Crystal record: SrNi2Al2O6 (I4/mcm)

The starting structure is that of SrCu2B2O6 (I4/mcm), with Cu replaced by Ni, and B replaced by Al.

VASP relaxed the atoms and the lattice in PBE+U, with PBE PAW potentials (O, Al, Ni_pv, Sr_sv), a 520 eV cutoff, Gaussian smearing of 0.05 eV, U = 6.2 eV on Ni d and 4×4×4 k-points along the computed cell's own vectors. r2SCAN was run once at that geometry, with no U, from the same starting spins. The spins are collinear and spin–orbit coupling is left out, so no moment has an orbital part. An atom's moment is the part within a sphere round it, so the atoms' moments needn't add up to the cell's. In a test, such moments on V to Ni lay typically 0.2 to 0.4 μB from measured ordered moments. In a test, a search of spin orders like the one below ended with antiparallel spins for three in four known antiferromagnets, and with parallel ones for seven in eight ferromagnets.

Computing times, on virtual CPUs of a shared server
Method | k-points | Work | Runs | Total CPU time
PBE+U (VASP) | 4×4×4 | 1 cell of 22 atoms, relaxed | 7 | 3.2 h
r2SCAN (VASP) | 4×4×4 | 1 cell of 22 atoms, fixed geometry | 1 | 94 min
A total includes any relaxation, mostly from another method's geometry, and further runs for band edges, spin states, other properties or references, whose cells and meshes can differ.

A machine-learned potential finds that the relaxed structure, once disturbed, distorts and gains about 201 meV per atom or more. The PBE+U formation energy is against the pure elements, each relaxed by the same method but with no U on Ni. It includes the fitted corrections of Wang et al. (2021) that the Materials Project uses: −0.687 eV for each O and −2.541 eV for each Ni. In a test on known compounds, such values lay typically 0.05 eV per atom from measured enthalpies, and over 0.18 in one case of ten. It doesn't show whether the crystal is stable against other compounds.

Property | Method and value
Net spin moment of the 22-atom cell | PBE+U gives 0.00 μB, r2SCAN gives 0.01 μB
Formation energy | PBE+U gives −2.191 eV/atom
Volume | PBE+U gives 14.31 Å³ per atom

In PBE+U the state given has antiparallel spins that cancel, and a gap at the computed k-points. Its spins started with sizes of 3 μB on Ni. The crystal was first relaxed from a start with parallel spins, and two other patterns of signs were then tried at that geometry. The lower lay 4 meV per atom of Ni below the first state, so it was relaxed in its turn and is the one given. The first had parallel spins, with a net moment of 8.00 μB for this cell. So small a difference leaves the true order open. The relaxation kept the symmetry of the atoms and their starting spins. Any distortions of under 0.02 Å were then averaged out.

The crystal is tetragonal (I4/mcm). Its 22-atom cell in POSCAR format:
SrNi2Al2O6
1.0
-4.9195 4.9195 3.2519
4.9195 -4.9195 3.2519
4.9195 4.9195 -3.2519
O Al Ni Sr
12 4 4 2
Direct
0.8865 0.8114 0.6978
0.3865 0.6886 0.0751
0.0913 0.5913 0.6825
0.1886 0.8865 0.0751
0.5913 0.9087 0.5
0.3114 0.3865 0.6978
0.6135 0.3114 0.9249
0.8114 0.1135 0.9249
0.1135 0.1886 0.3022
0.6886 0.6135 0.3022
0.4087 0.0913 0.5
0.9087 0.4087 0.3175
0.2875 0.2125 0.5
0.2125 0.7125 0.925
0.7875 0.2875 0.075
0.7125 0.7875 0.5
0.1053 0.3947 0.5
0.8947 0.6053 0.5
0.3947 0.8947 0.2893
0.6053 0.1053 0.7107
0.25 0.25 0
0.75 0.75 0

Spin moments in μB, in the same order of atoms:
PBE+U: −0.05 0.05 0.00 0.05 0.00 0.05 −0.05 −0.05 0.05 −0.05 0.00 0.00 0.00 0.00 0.00 0.00 1.76 −1.76 1.76 −1.76 0.00 0.00
r2SCAN: −0.05 0.05 −0.04 0.10 0.03 0.10 −0.05 −0.10 0.05 −0.10 −0.04 0.03 0.00 0.00 0.00 0.00 1.67 −1.67 1.67 −1.67 0.00 0.00